Relaxed structures: Sn3GeS2Se6

One point defect at a time was put into Sn3GeS2Se6: Sn vacancy (next to 6 Se); H interstitial. The perfect cell has 36 atoms. Its lattice was held, and the atoms relaxed.

A neutral H interstitial in Sn3GeS2Se6 (P-3m1), 36-atom cell, spin-polarized, relaxed in PBE+D3(BJ) (VASP):
37
Lattice="5.613 -3.2407 0 5.613 3.2407 0 0 0 23.7001" pbc="T T T"
Ge 3.715 -0.027 0.005
Ge 7.456 -0.028 0.005
Ge 5.586 3.212 0.004
Se 5.587 -1.107 1.483
Se 3.714 2.131 1.483
Se 7.456 2.133 1.48
Se 1.849 1.049 4.274
Se 5.591 1.049 4.274
Se 9.302 1.067 4.251
Sn 3.723 -0.028 5.899
Sn 7.461 -0.036 5.899
Sn 11.16 -0.006 5.853
Se 5.592 -1.123 7.535
Se 3.731 2.134 7.535
Se 7.451 2.135 7.526
H 8.534 1.51 9.261
S 5.606 1.02 10.404
S 1.882 1.05 10.404
S 9.282 1.078 10.378
Sn 7.424 -0.074 11.883
Sn 3.738 0.023 11.883
Sn 5.747 3.119 11.992
S 5.562 -1.103 13.333
S 9.311 -1.091 13.333
S 7.565 2.07 13.384
Se 1.855 1.045 16.151
Se 5.598 1.045 16.151
Se 9.345 1.042 16.161
Sn 3.728 -0.035 17.785
Sn 7.469 -0.037 17.785
Sn 5.6 3.204 17.792
Se 5.599 -1.112 19.41
Se 3.725 2.123 19.41
Se 7.472 2.123 19.41
Se 1.845 1.053 22.232
Se 5.585 1.051 22.232
Se 9.327 1.052 22.233
